Relaxed structures: V4W5

One point defect at a time was put into V4W5: W-on-V antisite; V-on-W antisite (14-fold site). The perfect cell has 27 atoms. Its lattice was held, and the atoms relaxed.

A neutral W-on-V antisite in V4W5 (I4/mmm), 27-atom cell, relaxed in r2SCAN:
{"group": "Fmm2", "cell": {"a": 9.271, "b": 13.06, "c": 13.06}, "sites": [["V", "4a", 0, 0, 0.0001], ["V", "8c", 0, 0.1672, 0.8339], ["V", "8d", 0.1656, 0, 0.1668], ["V", "8d", 0.1672, 0, 0.4993], ["V", "16e", 0.1664, 0.1667, 0.3334], ["W", "4a", 0, 0, 0.3333], ["W", "4a", 0, 0, 0.6662], ["W", "8c", 0, 0.1645, 0.1684], ["W", "8c", 0, 0.1655, 0.4974], ["W", "8d", 0.1679, 0, 0.8346], ["W", "16e", 0.1666, 0.1648, 0.998], ["W", "16e", 0.1677, 0.1659, 0.6685]]}

A neutral W-on-V antisite in V4W5 (I4/mmm), 27-atom cell, relaxed in PBEsol:
{"group": "Fmm2", "cell": {"a": 9.21, "b": 12.994, "c": 12.994}, "sites": [["V", "4a", 0, 0, 0.0003], ["V", "8c", 0, 0.1674, 0.8338], ["V", "8d", 0.1657, 0, 0.1666], ["V", "8d", 0.1673, 0, 0.4994], ["V", "16e", 0.1664, 0.1669, 0.3334], ["W", "4a", 0, 0, 0.3333], ["W", "4a", 0, 0, 0.666], ["W", "8c", 0, 0.1644, 0.1686], ["W", "8c", 0, 0.1653, 0.4973], ["W", "8d", 0.168, 0, 0.8346], ["W", "16e", 0.1666, 0.1647, 0.9979], ["W", "16e", 0.1677, 0.1658, 0.6687]]}

A neutral V-on-W antisite (14-fold site) in V4W5 (I4/mmm), 27-atom cell, relaxed in r2SCAN:
{"group": "Imm2", "cell": {"a": 9.235, "b": 9.271, "c": 9.235}, "sites": [["V", "2b", 0, 0.5, 0.6694], ["V", "4c", 0.1663, 0, 0.834], ["V", "4c", 0.1674, 0, 0.1664], ["V", "8e", 0.1654, 0.3342, 0.8331], ["V", "8e", 0.1663, 0.3332, 0.1661], ["W", "2b", 0, 0.5, 0.3308], ["W", "2b", 0, 0.5, 0.9979], ["W", "4c", 0.1704, 0, 0.4999], ["W", "4d", 0, 0.1668, 0.9997], ["W", "4d", 0, 0.1669, 0.3299], ["W", "4d", 0, 0.1679, 0.6704], ["W", "8e", 0.1696, 0.3343, 0.5012]]}

A neutral V-on-W antisite (14-fold site) in V4W5 (I4/mmm), 27-atom cell, relaxed in PBEsol:
{"group": "Imm2", "cell": {"a": 9.188, "b": 9.21, "c": 9.188}, "sites": [["V", "2b", 0, 0.5, 0.6696], ["V", "4c", 0.1666, 0, 0.8337], ["V", "4c", 0.1676, 0, 0.1666], ["V", "8e", 0.1657, 0.3342, 0.8327], ["V", "8e", 0.1666, 0.3332, 0.1664], ["W", "2b", 0, 0.5, 0.3304], ["W", "2b", 0, 0.5, 0.9981], ["W", "4c", 0.1707, 0, 0.5], ["W", "4d", 0, 0.1668, 0.9998], ["W", "4d", 0, 0.1669, 0.3296], ["W", "4d", 0, 0.1679, 0.6706], ["W", "8e", 0.1698, 0.3344, 0.5012]]}

A neutral V-on-W antisite (14-fold site) in V4W5 (I4/mmm), 27-atom cell, relaxed in r2SCAN+SOC:
{"group": "Imm2", "cell": {"a": 9.236, "b": 9.267, "c": 9.236}, "sites": [["V", "2b", 0, 0.5, 0.6693], ["V", "4c", 0.1665, 0, 0.8339], ["V", "4c", 0.1674, 0, 0.1664], ["V", "8e", 0.1655, 0.3342, 0.833], ["V", "8e", 0.1664, 0.3332, 0.1662], ["W", "2b", 0, 0.5, 0.3307], ["W", "2b", 0, 0.5, 0.9981], ["W", "4c", 0.1704, 0, 0.4999], ["W", "4d", 0, 0.1668, 0.9998], ["W", "4d", 0, 0.1669, 0.3299], ["W", "4d", 0, 0.1678, 0.6704], ["W", "8e", 0.1696, 0.3343, 0.5012]]}
